Relaxed structures: MgRu6As2P2

Biaxial strain was applied to MgRu6As2P2 in the (001) plane. Positive strain is tensile. Indices refer to the conventional cell of the ordered crystal (Amm2). The atoms and the rest of the lattice relaxed, so that the only stress is the imposed one.

MgRu6As2P2 (Amm2), -1% biaxial strain in the (001) plane, relaxed in PBE (VASP):
{"group": "Amm2", "cell": {"a": 3.599, "b": 6.991, "c": 12.582}, "sites": [["As", "4e", 0.5, 0.2257, 0.4071], ["Mg", "2a", 0, 0, 0.016], ["P", "2a", 0, 0, 0.664], ["P", "2b", 0.5, 0, 0.1903], ["Ru", "2a", 0, 0, 0.4646], ["Ru", "2b", 0.5, 0, 0.7922], ["Ru", "4d", 0, 0.1916, 0.2625], ["Ru", "4e", 0.5, 0.2089, 0.6003]]}

MgRu6As2P2 (Amm2), +1% biaxial strain in the (001) plane, relaxed in PBE (VASP):
{"group": "Amm2", "cell": {"a": 3.672, "b": 7.133, "c": 12.342}, "sites": [["As", "4e", 0.5, 0.2223, 0.594], ["Mg", "2a", 0, 0, 0.9855], ["P", "2a", 0, 0, 0.335], ["P", "2b", 0.5, 0, 0.8111], ["Ru", "2a", 0, 0, 0.5336], ["Ru", "2b", 0.5, 0, 0.207], ["Ru", "4d", 0, 0.191, 0.7375], ["Ru", "4e", 0.5, 0.2093, 0.399]]}

MgRu6As2P2 (Amm2), +2% biaxial strain in the (001) plane, relaxed in PBE (VASP):
{"group": "Amm2", "cell": {"a": 3.708, "b": 7.203, "c": 12.229}, "sites": [["As", "4e", 0.5, 0.2208, 0.5946], ["Mg", "2a", 0, 0, 0.9864], ["P", "2a", 0, 0, 0.3343], ["P", "2b", 0.5, 0, 0.812], ["Ru", "2a", 0, 0, 0.5327], ["Ru", "2b", 0.5, 0, 0.2067], ["Ru", "4d", 0, 0.1907, 0.7374], ["Ru", "4e", 0.5, 0.2098, 0.3986]]}

MgRu6As2P2 (Amm2), +2% biaxial strain in the (001) plane, other dimensions held, relaxed in PBE (VASP):
{"group": "Amm2", "cell": {"a": 3.708, "b": 7.203, "c": 12.459}, "sites": [["As", "4e", 0.5, 0.2226, 0.5942], ["Mg", "2a", 0, 0, 0.9828], ["P", "2a", 0, 0, 0.3352], ["P", "2b", 0.5, 0, 0.8109], ["Ru", "2a", 0, 0, 0.5337], ["Ru", "2b", 0.5, 0, 0.2085], ["Ru", "4d", 0, 0.1905, 0.7378], ["Ru", "4e", 0.5, 0.2097, 0.399]]}
